Relaxed structures: RuSi

In RuSi, one Si atom in 16 was replaced by P, Ga or Ge. All runs used one cell of 32 atoms, in which the atoms and the lattice relaxed.

P substituting for Si in RuSi (P213), 1 in 16, relaxed in PBEsol (Quantum ESPRESSO):
{"group": "R3", "cell": {"a": 13.29, "c": 8.094}, "sites": [["P", "3a", 0, 0, 0.1681], ["Ru", "3a", 0, 0, 0.8819], ["Ru", "9b", 0.0009, 0.5008, 0.8672], ["Ru", "9b", 0.003, 0.1248, 0.3734], ["Ru", "9b", 0.0054, 0.6267, 0.3771], ["Ru", "9b", 0.0383, 0.2081, 0.7096], ["Ru", "9b", 0.1693, 0.4583, 0.7101], ["Si", "9b", 0.0007, 0.4999, 0.1611], ["Si", "9b", 0.0535, 0.3578, 0.946], ["Si", "9b", 0.055, 0.8568, 0.9457], ["Si", "9b", 0.1381, 0.1137, 0.6126], ["Si", "9b", 0.14, 0.697, 0.9473]]}

Ga substituting for Si in RuSi (P213), 1 in 16, relaxed in PBEsol (Quantum ESPRESSO):
{"group": "R3", "cell": {"a": 13.255, "c": 8.165}, "sites": [["Ga", "3a", 0, 0, 0.4075], ["Ru", "3a", 0, 0, 0.1082], ["Ru", "9b", 0.0001, 0.5004, 0.1212], ["Ru", "9b", 0.0028, 0.6266, 0.627], ["Ru", "9b", 0.0043, 0.1292, 0.6319], ["Ru", "9b", 0.0403, 0.2119, 0.9604], ["Ru", "9b", 0.1694, 0.4594, 0.9585], ["Si", "9b", 0.0001, 0.5004, 0.4114], ["Si", "9b", 0.0534, 0.8584, 0.1954], ["Si", "9b", 0.0544, 0.3581, 0.1958], ["Si", "9b", 0.1366, 0.1127, 0.8635], ["Si", "9b", 0.144, 0.6967, 0.1964]]}

Ge substituting for Si in RuSi (P213), 1 in 16, relaxed in PBEsol (Quantum ESPRESSO):
{"group": "R3", "cell": {"a": 13.274, "c": 8.154}, "sites": [["Ge", "3a", 0, 0, 0.4104], ["Ru", "3a", 0, 0, 0.1135], ["Ru", "9b", 0.0007, 0.5009, 0.1206], ["Ru", "9b", 0.0032, 0.1279, 0.6298], ["Ru", "9b", 0.0034, 0.6261, 0.6273], ["Ru", "9b", 0.0396, 0.2109, 0.9596], ["Ru", "9b", 0.1693, 0.4596, 0.9589], ["Si", "9b", 0, 0.4998, 0.4118], ["Si", "9b", 0.0542, 0.8577, 0.1938], ["Si", "9b", 0.0542, 0.3583, 0.1954], ["Si", "9b", 0.1373, 0.113, 0.8634], ["Si", "9b", 0.1417, 0.6969, 0.1979]]}
